Relaxed structures: Hf3ZrS7Se

One point defect at a time was put into Hf3ZrS7Se: S vacancy (site 1 of 7); S vacancy (site 4 of 7). The perfect cell has 24 atoms. Its lattice was held, and the atoms relaxed.

Hf3ZrS7Se (Pm), relaxed in r2SCAN+D3(BJ):
{"group": "Pm", "cell": {"a": 6.326, "b": 3.656, "c": 11.849, "beta": 90.06}, "sites": [["Hf", "1a", 0.9979, 0, 0.9946], ["Hf", "1a", 0.9995, 0, 0.5015], ["Hf", "1b", 0.4997, 0.5, 0.5021], ["S", "1a", 0.3297, 0, 0.8751], ["S", "1a", 0.3334, 0, 0.3818], ["S", "1a", 0.6669, 0, 0.6222], ["S", "1a", 0.6695, 0, 0.1171], ["S", "1b", 0.1661, 0.5, 0.6218], ["S", "1b", 0.8322, 0.5, 0.3813], ["S", "1b", 0.8377, 0.5, 0.8747], ["Se", "1b", 0.1655, 0.5, 0.132], ["Zr", "1b", 0.5019, 0.5, 0.9956]]}

Hf3ZrS7Se (Pm), relaxed in rVV10:
{"group": "Pm", "cell": {"a": 6.39, "b": 3.694, "c": 11.808, "beta": 90.07}, "sites": [["Hf", "1a", 0.9975, 0, 0.9938], ["Hf", "1a", 0.9995, 0, 0.5016], ["Hf", "1b", 0.4998, 0.5, 0.5022], ["S", "1a", 0.3303, 0, 0.8732], ["S", "1a", 0.3336, 0, 0.3799], ["S", "1a", 0.667, 0, 0.6243], ["S", "1a", 0.6695, 0, 0.1189], ["S", "1b", 0.1662, 0.5, 0.6239], ["S", "1b", 0.8322, 0.5, 0.3793], ["S", "1b", 0.8373, 0.5, 0.8725], ["Se", "1b", 0.1659, 0.5, 0.1348], ["Zr", "1b", 0.5013, 0.5, 0.9957]]}

Hf3ZrS7Se (Pm), relaxed in r2SCAN+rVV10:
{"group": "Pm", "cell": {"a": 6.329, "b": 3.658, "c": 11.859, "beta": 90.07}, "sites": [["Hf", "1a", 0.9978, 0, 0.9947], ["Hf", "1a", 0.9996, 0, 0.5014], ["Hf", "1b", 0.4997, 0.5, 0.5021], ["S", "1a", 0.3297, 0, 0.8751], ["S", "1a", 0.3334, 0, 0.3817], ["S", "1a", 0.6669, 0, 0.6222], ["S", "1a", 0.6696, 0, 0.1173], ["S", "1b", 0.1661, 0.5, 0.6218], ["S", "1b", 0.8322, 0.5, 0.3812], ["S", "1b", 0.8377, 0.5, 0.8747], ["Se", "1b", 0.1655, 0.5, 0.132], ["Zr", "1b", 0.5017, 0.5, 0.9957]]}

A neutral S vacancy (site 1 of 7) in Hf3ZrS7Se (Pm), 24-atom cell, spin-polarized, relaxed in r2SCAN+D3(BJ):
23
Lattice="-6.3263 3.6563 -0.0035 6.3263 3.6563 0.0035 -0.0066 -3.6563 -11.8489" pbc="T T T"
S -4.216 0.006 -10.451
S 2.11 -0.006 -10.447
Se -1.006 -1.828 -10.27
Se -1.024 1.828 -10.287
S -2.139 0.025 -7.343
S 0.998 1.828 -7.347
S -2.139 3.631 -7.343
Hf -0.063 0.052 -5.868
Hf -3.143 1.828 -5.866
Hf 3.128 1.828 -5.939
Hf -0.063 3.604 -5.868
S 2.066 -0.008 -4.512
S 5.262 1.828 -4.523
S 2.066 3.664 -4.512
S -1.083 1.828 -4.435
S 1.055 1.828 -1.492
S -2.061 3.65 -1.476
S 4.266 3.663 -1.472
S 1.064 5.484 -1.479
Zr 3.181 1.828 -0.051
Hf -6.282 3.655 -0.067
Hf 0.044 3.658 -0.063
Zr -3.145 1.828 -0.026

A neutral S vacancy (site 1 of 7) in Hf3ZrS7Se (Pm), 24-atom cell, spin-polarized, relaxed in rVV10:
23
Lattice="-6.3897 3.6938 -0.0039 6.3897 3.6938 0.0039 -0.0073 -3.6938 -11.8079" pbc="T T T"
S -4.262 0.011 -10.393
S 2.127 -0.011 -10.389
Se -1.014 -1.847 -10.197
Se -1.042 1.847 -10.221
S -2.158 0.022 -7.341
S 1.015 1.847 -7.346
S -2.158 3.671 -7.341
Hf 3.165 1.847 -5.928
Hf -0.056 0.047 -5.847
Hf -3.178 1.847 -5.84
Hf -0.056 3.646 -5.847
S 2.09 -0.009 -4.476
S 5.311 1.847 -4.484
S 2.09 3.702 -4.476
S -1.094 1.847 -4.409
S 1.064 1.847 -1.517
S -2.09 3.683 -1.493
S 4.3 3.704 -1.489
S 1.079 5.541 -1.499
Zr 3.213 1.847 -0.056
Hf -6.348 3.692 -0.079
Hf 0.042 3.695 -0.075
Zr -3.18 1.847 -0.006

A neutral S vacancy (site 1 of 7) in Hf3ZrS7Se (Pm), 24-atom cell, spin-polarized, relaxed in r2SCAN+rVV10 (doubtful):
23
Lattice="-6.3289 3.6578 -0.0037 6.3289 3.6578 0.0037 -0.0069 -3.6578 -11.8591" pbc="T T T"
S -4.219 0.006 -10.46
S 2.11 -0.006 -10.457
Se -1.008 -1.829 -10.279
Se -1.026 1.829 -10.297
S 1.004 1.829 -7.352
S -2.138 0.023 -7.348
S -2.138 3.635 -7.348
Hf -0.067 0.059 -5.878
Hf -3.139 1.829 -5.873
Hf 3.132 1.829 -5.936
Hf -0.067 3.599 -5.878
S 2.066 -0.012 -4.516
S 5.264 1.829 -4.525
S 2.066 3.67 -4.516
S -1.083 1.829 -4.424
S 1.054 1.829 -1.495
S -2.062 3.651 -1.478
S 4.267 3.665 -1.475
S 1.065 5.487 -1.482
Zr 3.182 1.829 -0.054
Hf -6.286 3.656 -0.068
Hf 0.043 3.66 -0.065
Zr -3.148 1.829 -0.027

A neutral S vacancy (site 4 of 7) in Hf3ZrS7Se (Pm), 24-atom cell, spin-polarized, relaxed in rVV10 (doubtful):
23
Lattice="-6.3897 3.6938 -0.0039 6.3897 3.6938 0.0039 -0.0073 -3.6938 -11.8079" pbc="T T T"
S -4.284 0 -10.415
S 2.114 0 -10.396
Se -1.049 -1.852 -10.222
Se -1.049 1.852 -10.222
S -2.144 3.694 -7.356
S -2.16 0 -7.279
S -5.328 1.836 -7.29
S 1.062 1.858 -7.286
Hf 3.208 1.8 -5.916
Hf -3.181 1.894 -5.92
Hf -0.06 3.694 -5.921
Hf -0.011 0 -5.832
S 2.139 0 -4.418
S 5.305 1.827 -4.42
S -1.085 1.866 -4.424
S 1.054 1.857 -1.525
S -2.103 3.694 -1.497
S 4.275 3.694 -1.506
S 1.054 5.53 -1.525
Hf 0.024 0 -0.104
Zr -3.198 1.848 -0.051
Hf 0.025 3.694 -0.074
Zr 3.192 1.846 -0.047

A neutral S vacancy (site 4 of 7) in Hf3ZrS7Se (Pm), 24-atom cell, spin-polarized, relaxed in r2SCAN+rVV10:
23
Lattice="-6.3289 3.6578 -0.0037 6.3289 3.6578 0.0037 -0.0069 -3.6578 -11.8591" pbc="T T T"
S -4.245 0 -10.473
S 2.09 0 -10.461
Se -1.039 -1.832 -10.296
Se -1.039 1.832 -10.296
S -2.122 3.658 -7.397
S -2.141 0 -7.295
S -5.273 1.815 -7.303
S 1.056 1.843 -7.3
Hf -0.009 0 -5.881
Hf 3.188 1.771 -5.94
Hf -3.141 1.887 -5.944
Hf -0.07 3.658 -5.944
S 2.121 0 -4.467
S -1.074 1.849 -4.472
S 5.255 1.809 -4.469
S 1.038 1.834 -1.5
S -2.081 3.658 -1.479
S 4.241 3.658 -1.485
S 1.038 5.481 -1.5
Hf 0.021 0 -0.08
Hf 0.021 3.658 -0.064
Zr -3.169 1.83 -0.048
Zr 3.16 1.828 -0.044
